CdAc2O4 (I4/mmm)

This crystal was derived from MgAc2O4 (I4/mmm) by replacing Mg by Cd.

How was it computed?
Structure relaxed by r2SCAN in our DFT code. Relaxed separately: the hybrid HSE06 (our DFT code) and PBEsol (our DFT code).

Computing times, on virtual CPUs of a shared AMD EPYC server
Method | k-points | One run
r2SCAN (our DFT code) | 10×10×10 | 95 s on 1 CPU
r2SCAN (VASP) | 10×10×10 | not given
PBEsol (our DFT code) | 10×10×10 | 88 s on 1 CPU
SCAN (VASP) | 10×10×10 | not given
DD-RSH-CAM (VASP) | 6×6×6 | not given
HSE06 (our DFT code) | 10×10×10 | 60 s on 16 CPUs
One run is the wall time to compute the 7-atom cell from scratch, at fixed geometry with those k-points, plus any analysis of its bands, orbitals and charges, which differs between methods. One run of DD-RSH-CAM (VASP) leaves out the run for its permittivity.

A machine-learned potential finds that this structure, once disturbed, distorts and gains at least 116 meV per atom. Spin-orbit coupling is left out of the properties listed below, though the crystal holds Ac.

Where are the atoms?
The crystal is tetragonal (I4/mmm). Its primitive cell in extended XYZ format, in Å:
7
Lattice="0 -4.2366 0 -4.2366 0 0 2.1183 -2.1183 -6.546" pbc="T T T"
O 0 -2.118 0
O -2.118 0 0
O -2.118 -2.118 -4.111
O 0 -4.237 -2.435
Cd 0 0 0
Ac -2.118 -2.118 -1.784
Ac 0 -4.237 -4.762

Cd has 6 O at 2.12 to 2.44 Å.

What does the calculation predict?
Property | Method and value
Band gap (eV) | r2SCAN gives 1.06, HSE06 gives 1.98, PBEsol gives 0.58
Formation energy (eV/atom) | r2SCAN gives −2.737, HSE06 gives −2.528, PBEsol gives −2.509
Volume per atom (Å³) | r2SCAN gives 16.78, HSE06 gives 16.67, PBEsol gives 16.43
Harmonic-mean electron mass (m_e) | r2SCAN gives 0.526, PBEsol gives 0.521
Harmonic-mean hole mass (m_e) | r2SCAN gives 0.59, PBEsol gives 0.57
Highest TO phonon at Γ (cm⁻¹) | r2SCAN gives 656, HSE06 gives 656, PBEsol gives 654

In r2SCAN the gap is indirect; the valence edge is mainly O p and Cd d; the conduction edge is mainly Ac d. The hybrid DD-RSH-CAM in the program VASP disagrees on the band gap, giving 3.10 eV.

What is known of its stability?
At 0 K, r2SCAN finds it unstable, with imaginary vibration at the zone centre (down to 120i cm⁻¹).